Relaxed structures: CdZnW2O8

A uniaxial stress strained CdZnW2O8 along [001]. Positive strain is tensile. Indices refer to the conventional cell of the ordered crystal (P2). The atoms and the rest of the lattice relaxed, so that the only stress is the imposed one.

CdZnW2O8 (P2), -0.8% uniaxial strain along [001], relaxed in PBE (VASP):
{"group": "P2", "cell": {"a": 4.924, "b": 6.0, "c": 5.01, "beta": 91.12}, "sites": [["Cd", "1c", 0.5, 0.3205, 0], ["O", "2e", 0.1982, 0.0919, 0.191], ["O", "2e", 0.2167, 0.8922, 0.6924], ["O", "2e", 0.2464, 0.3687, 0.6316], ["O", "2e", 0.2493, 0.6376, 0.1603], ["W", "1a", 0, 0.8196, 0], ["W", "1b", 0, 0.1739, 0.5], ["Zn", "1d", 0.5, 0.7051, 0.5]]}

CdZnW2O8 (P2), +0.8% uniaxial strain along [001], relaxed in PBE (VASP):
{"group": "P2", "cell": {"a": 4.896, "b": 5.948, "c": 5.091, "beta": 91.17}, "sites": [["Cd", "1c", 0.5, 0.3213, 0], ["O", "2e", 0.1975, 0.0944, 0.1922], ["O", "2e", 0.2171, 0.8909, 0.6934], ["O", "2e", 0.2485, 0.3698, 0.6291], ["O", "2e", 0.2497, 0.6372, 0.1577], ["W", "1a", 0, 0.8215, 0], ["W", "1b", 0, 0.1733, 0.5], ["Zn", "1d", 0.5, 0.6992, 0.5]]}

CdZnW2O8 (P2), +1.6% uniaxial strain along [001], relaxed in PBE (VASP):
{"group": "P2", "cell": {"a": 4.883, "b": 5.924, "c": 5.131, "beta": 91.19}, "sites": [["Cd", "1c", 0.5, 0.3217, 0], ["O", "2e", 0.1971, 0.0956, 0.1928], ["O", "2e", 0.2172, 0.8903, 0.6938], ["O", "2e", 0.2495, 0.3702, 0.6279], ["O", "2e", 0.2499, 0.6371, 0.1564], ["W", "1a", 0, 0.8224, 0], ["W", "1b", 0, 0.1729, 0.5], ["Zn", "1d", 0.5, 0.6966, 0.5]]}

CdZnW2O8 (P2), +1.6% uniaxial strain along [001], other dimensions held, relaxed in PBE (VASP):
{"group": "P2", "cell": {"a": 4.91, "b": 5.972, "c": 5.131, "beta": 91.16}, "sites": [["Cd", "1c", 0.5, 0.322, 0], ["O", "2e", 0.1965, 0.0947, 0.1928], ["O", "2e", 0.2161, 0.8898, 0.6938], ["O", "2e", 0.2482, 0.367, 0.6292], ["O", "2e", 0.2493, 0.6388, 0.1564], ["W", "1a", 0, 0.8225, 0], ["W", "1b", 0, 0.1722, 0.5], ["Zn", "1d", 0.5, 0.7027, 0.5]]}
